Relaxed structures: Ge4SSe2Te

The amount of Sb in Ge4SSe2Te was varied, by putting it in place of one Se atom (site 2 of 2) in cells of 32 and 16 atoms. In each cell the atoms and the lattice relaxed.

Ge4SSe2Te (Pm), relaxed in LDA (SIESTA):
{"group": "Pm", "cell": {"a": 4.276, "b": 3.899, "c": 10.77, "beta": 90.37}, "sites": [["Ge", "1a", 0.6152, 0, 0.3763], ["Ge", "1a", 0.8507, 0, 0.8951], ["Ge", "1b", 0.1008, 0.5, 0.1086], ["Ge", "1b", 0.4402, 0.5, 0.6384], ["S", "1b", 0.4877, 0.5, 0.8618], ["Se", "1a", 0.4995, 0, 0.1365], ["Se", "1b", 0.0145, 0.5, 0.3456], ["Te", "1a", 0.9913, 0, 0.6377]]}

Sb substituting for Se (site 2 of 2) in Ge4SSe2Te (Pm), 12.5% Sb, relaxed in rev-vdW-DF2 (VASP):
32
Lattice="8.5141 0 -0.5276 4.257 -7.8961 -0.2638 -3.6315 0 -11.2459" pbc="T T T"
Se 7.259 -7.881 -10.577
Se 7.259 -3.963 -10.577
Ge 5.487 -5.922 -10.442
Se 2.957 -3.93 -10.253
Ge 5.472 -1.998 -10.339
Ge 1.192 -5.922 -10.068
Ge 1.215 -1.95 -10.075
Se -1.3 -0.018 -9.989
Ge 7.916 -7.844 -7.678
Sb 5.574 -5.922 -7.691
Ge 7.916 -4 -7.678
Se 5.483 -1.974 -7.75
Se 1.201 -5.922 -7.483
Se 1.226 -1.974 -7.486
Ge 3.724 -3.874 -7.411
Ge -0.533 -0.074 -7.148
Te 8.101 -7.886 -4.819
Te 8.101 -3.958 -4.819
Ge 10.162 -5.922 -4.749
Te 3.848 -3.933 -4.552
Ge 5.887 -5.922 -4.472
Ge 5.902 -1.967 -4.44
Te -0.409 -0.015 -4.288
Ge 1.645 -1.981 -4.177
S 10.245 -5.922 -2.35
S 5.948 -5.922 -2.005
S 5.97 -1.971 -2.038
S 1.713 -1.977 -1.774
Ge 7.471 -0.009 -1.612
Ge 7.452 -7.852 -1.518
Ge 7.452 -3.992 -1.518
Ge 3.214 -3.94 -1.348

Sb substituting for Se (site 2 of 2) in Ge4SSe2Te (Pm), 12.5% Sb, relaxed in LDA (SIESTA):
32
Lattice="8.1562 0 -0.534 4.0781 -7.9062 -0.267 -3.4565 0 -11.0222" pbc="T T T"
Se 7.046 -7.891 -10.376
Se 7.046 -3.968 -10.376
Ge 5.252 -5.93 -10.262
Ge 5.243 -2.005 -10.16
Se 2.924 -3.927 -10.062
Ge 1.164 -5.93 -9.887
Ge 1.165 -1.948 -9.893
Se -1.154 -0.026 -9.795
Ge 7.528 -7.867 -7.575
Ge 7.528 -3.992 -7.575
Se 5.285 -2.011 -7.576
Sb 5.335 -5.93 -7.525
Se 1.202 -5.93 -7.304
Ge 3.479 -3.903 -7.316
Se 1.207 -1.942 -7.308
Ge -0.599 -0.05 -7.049
Te 7.687 -7.901 -4.719
Ge 9.728 -5.93 -4.673
Te 7.687 -3.958 -4.719
Te 3.596 -3.938 -4.465
Ge 5.627 -5.93 -4.41
Ge 5.643 -1.98 -4.361
Te -0.482 -0.015 -4.198
Ge 1.565 -1.973 -4.094
S 9.832 -5.93 -2.278
S 5.737 -1.987 -1.963
S 5.696 -5.93 -1.934
S 1.659 -1.966 -1.696
Ge 7.254 -7.851 -1.569
Ge 7.254 -4.008 -1.569
Ge 7.273 -0.009 -1.643
Ge 3.195 -3.944 -1.376

Sb substituting for Se (site 2 of 2) in Ge4SSe2Te (Pm), 25% Sb, relaxed in rev-vdW-DF2 (VASP):
16
Lattice="-4.2762 3.9464 0.2494 4.2762 3.9464 -0.2494 0.6025 -3.9464 -11.5287" pbc="T T T"
Se 2.894 0.001 -10.304
Ge 1.155 1.973 -10.208
Ge 1.145 -1.973 -10.132
Se -1.382 -0.001 -10.055
Sb 1.276 1.973 -7.448
Se -3.145 1.973 -7.258
Ge -0.602 -0.08 -7.109
Ge -0.602 4.026 -7.109
Te -0.373 -0.043 -4.29
Te -0.373 3.99 -4.29
Ge 1.656 1.973 -4.232
Ge -2.499 1.973 -3.935
S 1.706 1.973 -1.791
S -2.484 1.973 -1.551
Ge 3.223 3.895 -1.258
Ge -1.053 3.997 -1.009

Sb substituting for Se (site 2 of 2) in Ge4SSe2Te (Pm), 25% Sb, relaxed in LDA (SIESTA):
16
Lattice="-4.1515 3.9151 0.2693 4.1515 3.9151 -0.2693 0.6533 -3.9151 -11.275" pbc="T T T"
Se 2.913 0.004 -10.072
Ge 1.163 -1.958 -9.959
Ge 1.165 1.958 -10.024
Se -1.238 -0.004 -9.803
Sb 1.256 1.958 -7.266
Se -2.996 1.958 -7.06
Ge -0.613 -0.076 -6.981
Ge -0.613 3.991 -6.981
Te -0.395 -0.035 -4.156
Ge 1.61 1.958 -4.166
Te -0.395 3.95 -4.156
Ge -2.449 1.958 -3.838
S 1.693 1.958 -1.719
S -2.379 1.958 -1.456
Ge 3.252 3.864 -1.282
Ge -0.899 3.966 -1.013
